Relaxed structures: Mg8ScPt6

Films of Mg8ScPt6 were cut with (0001), (11-20) or (10-11) faces. Each has the bulk's composition, and bare surfaces. Indices refer to the conventional cell of the ordered crystal (R-3). On the hexagonal axes of the simpler crystal in which Mg and Sc aren't told apart, (0001) is of the type {0001} and (11-20) is of the type {10-10}. The in-plane lattice was held at the bulk's, and all atoms relaxed.

The (0001) surface of Mg8ScPt6 (R-3), 10.8 Å film, relaxed in r2SCAN:
30
Lattice="7.6998 0 0 -3.8499 6.6682 0 0 0 22.2486" pbc="T T F"
Mg -1.28 2.231 6.564
Mg 2.557 4.444 6.564
Mg -1.278 6.661 6.564
Pt 5.133 0 7.584
Pt 1.283 2.223 7.584
Pt -2.566 4.445 7.584
Mg 0 0 8.398
Mg 3.85 2.223 8.387
Sc 0 4.446 8.454
Pt -1.278 2.217 9.255
Pt 2.569 4.453 9.255
Pt -1.291 6.667 9.255
Mg 5.13 0.036 10.308
Mg 1.316 2.208 10.308
Mg 5.104 4.425 10.308
Mg -1.254 2.244 11.94
Mg 2.534 4.46 11.94
Mg -1.28 6.633 11.94
Pt 5.141 0.001 12.994
Pt 1.281 2.216 12.994
Pt 5.128 4.451 12.994
Sc 3.85 2.223 13.794
Mg 0 0 13.851
Mg 0 4.446 13.862
Pt 2.567 0 14.664
Pt -1.284 2.223 14.664
Pt 2.567 4.445 14.664
Mg 5.128 0.007 15.684
Mg 1.292 2.224 15.684
Mg 5.13 4.437 15.684

The (0001) surface of Mg8ScPt6 (R-3), 10.8 Å film, relaxed in PBEsol:
30
Lattice="7.6835 0 0 -3.8418 6.6541 0 0 0 22.2486" pbc="T T F"
Mg -1.273 2.233 6.563
Mg 2.545 4.435 6.563
Mg -1.272 6.64 6.563
Pt 1.279 2.222 7.613
Pt -2.557 4.435 7.613
Pt 1.278 6.651 7.613
Mg 0 0 8.413
Mg 3.842 2.218 8.406
Sc 0 4.436 8.47
Pt -1.275 2.215 9.239
Pt 2.561 4.443 9.239
Pt -1.287 6.651 9.239
Mg 5.119 0.033 10.321
Mg 1.311 2.205 10.321
Mg 5.096 4.416 10.321
Mg -1.254 2.238 11.928
Mg 2.531 4.449 11.928
Mg -1.277 6.621 11.928
Pt 5.128 0.004 13.01
Pt 1.281 2.211 13.01
Pt 5.116 4.44 13.01
Mg 0 0 13.835
Sc 3.842 2.218 13.779
Mg 0 4.436 13.842
Pt 2.564 0.003 14.635
Pt 6.399 2.219 14.635
Pt 2.563 4.432 14.635
Mg 5.113 0.014 15.686
Mg 1.297 2.219 15.686
Mg 5.115 4.421 15.686

The (11-20) surface of Mg8ScPt6 (R-3), 7.7 Å film, relaxed in r2SCAN:
30
Lattice="7.0227 0.0041 0 -1.4256 10.3234 0 0 0 19.4523" pbc="T T F"
Mg 1.415 1.334 6.646
Mg 5.794 4.593 6.598
Mg 2.954 8.111 6.601
Pt 3.529 2.898 6.687
Pt 0.753 6.338 6.662
Pt 4.971 9.816 6.725
Sc 2.563 4.964 7.788
Mg -0.131 8.514 7.833
Mg 5.438 1.575 7.867
Pt 4.859 3.999 8.989
Pt 2.056 7.415 8.997
Pt 0.677 0.542 9.073
Mg -0.125 5.735 9.202
Mg 4.159 9.12 9.196
Mg 2.759 2.202 9.275
Mg 0.039 2.962 10.177
Mg 4.236 6.371 10.256
Mg 1.498 9.752 10.25
Pt 2.121 4.622 10.379
Pt 4.963 1.169 10.463
Pt -0.683 8.072 10.455
Mg 4.383 3.593 11.585
Mg 1.504 6.974 11.619
Sc 0.236 0.2 11.664
Pt 3.425 5.675 12.727
Pt 6.292 2.27 12.765
Mg 1.383 3.83 12.807
Pt 0.62 9.149 12.79
Mg 4.028 0.575 12.854
Mg 5.441 7.38 12.851

The (11-20) surface of Mg8ScPt6 (R-3), 7.7 Å film, relaxed in PBEsol:
30
Lattice="7.0023 -0.0004 0 -1.4281 10.297 0 0 0 19.4523" pbc="T T F"
Mg 1.397 1.354 6.636
Mg 5.749 4.602 6.6
Mg 2.976 8.041 6.608
Pt 3.511 2.913 6.699
Pt 0.761 6.311 6.677
Pt 4.956 9.788 6.736
Sc 2.552 4.952 7.812
Mg -0.124 8.487 7.815
Mg 5.409 1.569 7.851
Pt 4.823 3.969 9.001
Pt 2.028 7.377 9.012
Pt 0.658 0.528 9.062
Mg -0.134 5.71 9.208
Mg 4.132 9.088 9.201
Mg 2.74 2.191 9.28
Mg 0.047 2.957 10.172
Mg 1.493 9.736 10.244
Mg 4.229 6.357 10.251
Pt 2.129 4.62 10.39
Pt -0.67 8.069 10.441
Pt 4.966 1.179 10.451
Sc 0.235 0.197 11.64
Mg 4.38 3.579 11.601
Mg 1.483 6.958 11.638
Pt 3.405 5.657 12.716
Pt 6.278 2.235 12.753
Mg 1.39 3.794 12.816
Mg 5.386 7.403 12.844
Pt 0.598 9.135 12.776
Mg 4.041 0.546 12.852

The (10-11) surface of Mg8ScPt6 (R-3), 12.3 Å film, relaxed in r2SCAN:
30
Lattice="7.0227 -0.0033 0 -2.7985 6.441 0 0 0 24.7625" pbc="T T F"
Mg 5.631 2.196 6.696
Pt 3.378 0.94 7.101
Mg -1.509 5.634 7.271
Pt 3.637 3.771 7.654
Mg 1.395 2.306 8.059
Mg 1.575 5.287 8.427
Pt -0.699 3.6 8.852
Sc 4.215 1.895 9.402
Pt 2.177 0.12 9.611
Mg 4.195 4.98 10.034
Mg 0.094 1.483 10.617
Pt 2.092 6.324 11.044
Mg 0.057 4.581 11.285
Pt 5.02 2.893 11.712
Mg 2.747 1.253 12.109
Mg 2.91 4.245 12.654
Pt 0.636 2.605 13.05
Mg 5.6 0.917 13.478
Pt 0.766 5.615 13.718
Mg -1.46 4.018 14.145
Mg 1.462 0.518 14.728
Pt 3.48 5.378 15.152
Sc 1.441 3.603 15.361
Pt -0.667 1.901 15.91
Mg 4.081 0.211 16.336
Mg 4.262 3.192 16.704
Pt 2.019 1.727 17.108
Mg -2.656 6.309 17.492
Pt 2.278 4.558 17.662
Mg 0.026 3.302 18.066

The (10-11) surface of Mg8ScPt6 (R-3), 12.3 Å film, relaxed in PBEsol:
30
Lattice="7.0023 0.0003 0 -2.7871 6.4237 0 0 0 24.7625" pbc="T T F"
Mg 5.661 2.119 6.746
Pt 3.35 0.977 7.13
Mg -1.544 5.672 7.269
Pt 3.657 3.749 7.654
Mg 1.395 2.347 8.112
Mg 1.602 5.306 8.408
Pt -0.721 3.633 8.863
Sc 4.205 1.904 9.422
Pt 2.19 0.118 9.608
Mg 4.178 4.975 10.052
Mg 0.09 1.473 10.612
Pt 2.076 6.326 11.055
Mg 0.075 4.565 11.278
Pt 5.023 2.883 11.714
Mg 2.73 1.255 12.104
Mg 2.912 4.232 12.658
Pt 0.619 2.604 13.049
Mg 5.568 0.923 13.484
Pt 0.779 5.585 13.707
Mg -1.449 4.014 14.151
Mg 1.465 0.513 14.71
Pt 3.453 5.37 15.155
Sc 1.438 3.583 15.34
Pt -0.639 1.854 15.899
Mg 4.04 0.181 16.354
Mg 4.247 3.14 16.651
Pt 1.985 1.739 17.108
Mg -2.603 6.238 17.493
Pt 2.293 4.51 17.632
Mg -0.018 3.368 18.017
